Relaxed structures: URh2Si2

Biaxial strain was applied to URh2Si2 in the (110) plane. Positive strain is tensile. The atoms and the rest of the lattice relaxed, so that the only stress is the imposed one.

URh2Si2 (I4/mmm), +1.2% biaxial strain in the (110) plane, spin-polarized, relaxed in PBEsol:
{"group": "Fmmm", "cell": {"a": 5.575, "b": 5.671, "c": 10.134}, "sites": [["Rh", "8f", 0.25, 0.25, 0.25], ["Si", "8i", 0, 0, 0.383], ["U", "4a", 0, 0, 0]]}

URh2Si2 (I4/mmm), +2.4% biaxial strain in the (110) plane, spin-polarized, relaxed in PBEsol:
{"group": "Fmmm", "cell": {"a": 5.549, "b": 5.738, "c": 10.254}, "sites": [["Rh", "8f", 0.25, 0.25, 0.25], ["Si", "8i", 0, 0, 0.3823], ["U", "4a", 0, 0, 0]]}

URh2Si2 (I4/mmm), +3.6% biaxial strain in the (110) plane, spin-polarized, relaxed in PBEsol:
{"group": "Fmmm", "cell": {"a": 5.525, "b": 5.805, "c": 10.375}, "sites": [["Rh", "8f", 0.25, 0.25, 0.25], ["Si", "8i", 0, 0, 0.3813], ["U", "4a", 0, 0, 0]]}

URh2Si2 (I4/mmm), +3.6% biaxial strain in the (110) plane, other dimensions held, spin-polarized, relaxed in PBEsol:
{"group": "Fmmm", "cell": {"a": 5.604, "b": 5.805, "c": 10.375}, "sites": [["Rh", "8f", 0.25, 0.25, 0.25], ["Si", "8i", 0, 0, 0.3808], ["U", "4a", 0, 0, 0]]}
